Relaxed structures: ZnS

One point defect at a time was put into ZnS: S vacancy (site 1 of 2); Zn vacancy (site 2 of 2). The perfect cell has 32 atoms. Its lattice was held, and the atoms relaxed.

A neutral S vacancy (site 1 of 2) in ZnS (P63mc), 32-atom cell, relaxed in PBEsol (GPAW):
31
Lattice="7.5671 0 0 -3.7836 6.5533 0 0 0 12.3886" pbc="T T T"
Zn 5.572 3.335 0.009
Zn 0.459 6.287 0.129
S 0.065 0.011 2.161
S 1.914 3.213 2.161
S -1.874 3.265 2.321
S 0.047 6.525 2.338
Zn 1.988 5.404 3.048
Zn 0.046 2.156 3.065
Zn 3.783 2.191 3.078
Zn -1.899 5.456 3.078
S -0.008 2.188 5.396
S 3.758 2.186 5.409
S -1.907 5.48 5.409
S 1.885 5.464 5.426
Zn -0.001 0.02 6.241
Zn 1.873 3.265 6.241
Zn 5.658 3.285 6.169
Zn 3.749 0.019 6.261
S 5.627 3.303 8.487
S -0.021 0.053 8.578
S 3.606 0.101 8.621
S 1.834 3.266 8.578
Zn 5.589 1.103 9.245
Zn -0.054 4.437 9.245
Zn 3.737 4.394 9.301
Zn 1.707 1.198 9.797
S 5.722 1.15 11.583
S -0.028 4.297 11.583
S 3.702 4.414 11.617
Zn 0.305 0.261 12.134
Zn 1.817 2.88 12.134

A neutral Zn vacancy (site 2 of 2) in ZnS (P63mc), 32-atom cell, relaxed in PBEsol (GPAW):
{"group": "P3m1", "cell": {"a": 7.567, "c": 12.389}, "sites": [["S", "1a", 0, 0, 0.1883], ["S", "1a", 0, 0, 0.6779], ["S", "1b", "1/3", "2/3", 0.9372], ["S", "1c", "2/3", "1/3", 0.4392], ["S", "3d", 0.0004, 0.5002, 0.1877], ["S", "3d", 0.1635, 0.3271, 0.4398], ["S", "3d", 0.3327, 0.1664, 0.9368], ["S", "3d", 0.5007, 0.0014, 0.687], ["Zn", "1a", 0, 0, 0.0011], ["Zn", "1b", "1/3", "2/3", 0.7479], ["Zn", "1c", "2/3", "1/3", 0.252], ["Zn", "3d", 0.0065, 0.5033, 0.4982], ["Zn", "3d", 0.1669, 0.3339, 0.2555], ["Zn", "3d", 0.3227, 0.1614, 0.7469], ["Zn", "3d", 0.5002, 0.0005, 0]]}
